Relaxed structures: Zr2TiO6

In Zr2TiO6, every Ti atom was replaced by Ge, Nb or Hf. Each began in the structure of Zr2TiO6, and the atoms and the lattice relaxed within its symmetry.

Zr2TiO6 (P-3m1), unstable to distortion according to a learned potential, relaxed in PBE (GPAW):
{"group": "P-3m1", "cell": {"a": 3.57, "c": 8.592}, "sites": [["O", "2c", 0, 0, 0.2372], ["O", "2d", "1/3", "2/3", 0.0721], ["O", "2d", "1/3", "2/3", 0.588], ["Ti", "1a", 0, 0, 0], ["Zr", "2d", "1/3", "2/3", 0.3243]]}

Zr2HfO6 (P-3m1), held on the lattice of Zr2TiO6, relaxed in PBE (GPAW):
{"group": "P-3m1", "cell": {"a": 3.57, "c": 8.592}, "sites": [["Hf", "1a", 0, 0, 0], ["O", "2c", 0, 0, 0.2507], ["O", "2d", "1/3", "2/3", 0.0819], ["O", "2d", "1/3", "2/3", 0.5844], ["Zr", "2d", "1/3", "2/3", 0.3333]]}
